Computed properties of Mn4FeRu3Ni4Al4 (P-43m)

Mn4FeRu3Ni4Al4 was modelled from MnRuNiGa (F-43m) by replacing 25% of the Ru by Fe in an ordered pattern, then replacing Ga by Al.

The geometry is from r2SCAN (500 eV cutoff) under symmetry constraints. Values from the hybrid HSE06 and PBEsol follow a separate relaxation.

Computing times, on virtual CPUs of a shared AMD EPYC server
Method | k-points | One run
r2SCAN | 6×6×6 | 3.7 min on 1 CPU
PBEsol | 6×6×6 | 1.7 min on 1 CPU
r2SCAN (second run) | 6×6×6 | 2.2 min on 1 CPU
HSE06 | 6×6×6 | 3.7 min on 16 CPUs
One run is the wall time to compute the 16-atom cell from scratch, at fixed geometry with those k-points, plus any analysis of its bands, orbitals and charges, which differs between methods.

r2SCAN tends to overstate a metal's moments. The formation energy's elemental references include antiferromagnetic fcc Mn. HSE06 tends to make a metal's bands too wide and its moments too large, so a GGA is often nearer to measurement. The density of states is a broadened average over interpolated bands, and can be 20% or more from the value at the Fermi level itself. The spins were started parallel, and another order may lie lower.

The crystal is cubic (P-43m). Its primitive cell in POSCAR format:
Mn4FeRu3Ni4Al4
1.0
3.3685 -2.3819 -4.1255
3.3685 4.7637 0
3.3685 -2.3819 4.1255
Mn Ni Al Fe Ru
4 4 4 1 3
Direct
0.0052 0.0052 0.0052
0.0052 0.4948 0.4948
0.4948 0.0052 0.4948
0.4948 0.4948 0.0052
0.75 0.75 0.75
0.75 0.25 0.25
0.25 0.75 0.25
0.25 0.25 0.75
0.4969 0.4969 0.4969
0.4969 0.0031 0.0031
0.0031 0.4969 0.0031
0.0031 0.0031 0.4969
0.25 0.25 0.25
0.25 0.75 0.75
0.75 0.25 0.75
0.75 0.75 0.25

Property | Method and value
Formation energy (eV/atom) | r2SCAN gives −0.439, PBEsol gives −0.309
Spin moment per atom (μB) | r2SCAN gives 1.02, HSE06 gives 1.39, PBEsol gives 0.99
Volume per atom (Å³) | r2SCAN gives 12.41, PBEsol gives 12.14
Density of states within 0.4 eV of E_F (states/eV per atom) | r2SCAN gives 0.52, HSE06 gives 0.19, PBEsol gives 0.71

It has no band gap in r2SCAN, and the states at the Fermi level are mainly Ru d and Mn d. It has none in HSE06 either.

At 0 K, the machine-learned potential MACE-MPA-0 finds no imaginary vibration at the zone centre.